Relaxed structures: Ca5MgS6

In Ca5MgS6, a fraction x of the S atoms was replaced by Te. Every composition used one cell of 12 atoms with 6 of these sites, and the atoms and the lattice relaxed.

Ca5MgS6 (C2/m), relaxed in r2SCAN (VASP):
{"group": "C2/m", "cell": {"a": 6.892, "b": 11.94, "c": 6.888, "beta": 109.48}, "sites": [["Ca", "2a", 0, 0, 0], ["Ca", "4g", 0, 0.3326, 0], ["Ca", "4h", 0, 0.1664, 0.5], ["Mg", "2d", 0, 0.5, 0.5], ["S", "4i", 0.2403, 0.5, 0.2583], ["S", "8j", 0.2422, 0.3389, 0.7436]]}

Ca5MgS6 (C2/m), relaxed in PBEsol (VASP):
{"group": "C2/m", "cell": {"a": 6.821, "b": 11.817, "c": 6.819, "beta": 109.49}, "sites": [["Ca", "2a", 0, 0, 0], ["Ca", "4g", 0, 0.3324, 0], ["Ca", "4h", 0, 0.1663, 0.5], ["Mg", "2d", 0, 0.5, 0.5], ["S", "4i", 0.2409, 0.5, 0.2573], ["S", "8j", 0.2426, 0.3386, 0.7438]]}

Ca5MgTeS5 (Cm), relaxed in PBEsol (VASP):
{"group": "Cm", "cell": {"a": 6.953, "b": 12.091, "c": 6.937, "beta": 108.97}, "sites": [["Ca", "2a", 0.0128, 0, 0.9919], ["Ca", "4b", 0.0134, 0.1762, 0.5058], ["Ca", "4b", 0.4898, 0.1763, 0.9909], ["Mg", "2a", 0.48, 0, 0.5092], ["S", "2a", 0.2599, 0, 0.7409], ["S", "4b", 0.2458, 0.34, 0.7472], ["S", "4b", 0.2553, 0.162, 0.2544], ["Te", "2a", 0.2389, 0.5, 0.2615]]}

Ca5MgTe4S2 (C2/m), unstable to distortion according to a learned potential, relaxed in PBEsol (VASP):
{"group": "C2/m", "cell": {"a": 7.438, "b": 12.808, "c": 7.444, "beta": 111.2}, "sites": [["Ca", "2a", 0, 0, 0], ["Ca", "4g", 0, 0.3501, 0], ["Ca", "4h", 0, 0.1462, 0.5], ["Mg", "2d", 0, 0.5, 0.5], ["S", "4i", 0.2488, 0, 0.7543], ["Te", "8j", 0.2385, 0.3344, 0.7398]]}

Ca5MgTe5S (Cm), relaxed in PBEsol (VASP):
{"group": "Cm", "cell": {"a": 7.549, "b": 12.989, "c": 7.532, "beta": 110.02}, "sites": [["Ca", "2a", 0.0144, 0, 0.9963], ["Ca", "4b", 0.0146, 0.1559, 0.5088], ["Ca", "4b", 0.4884, 0.1601, 0.9875], ["Mg", "2a", 0.4707, 0, 0.5175], ["S", "2a", 0.2575, 0, 0.7446], ["Te", "2a", 0.2445, 0.5, 0.2509], ["Te", "4b", 0.2417, 0.3394, 0.7406], ["Te", "4b", 0.2618, 0.1657, 0.2585]]}

Ca5MgTe6 (C2/m), relaxed in PBEsol (VASP):
{"group": "C2/m", "cell": {"a": 7.642, "b": 13.237, "c": 7.641, "beta": 109.5}, "sites": [["Ca", "2a", 0, 0, 0], ["Ca", "4g", 0, 0.3303, 0], ["Ca", "4h", 0, 0.1656, 0.5], ["Mg", "2d", 0, 0.5, 0.5], ["Te", "4i", 0.2403, 0.5, 0.2555], ["Te", "8j", 0.2422, 0.3385, 0.7431]]}
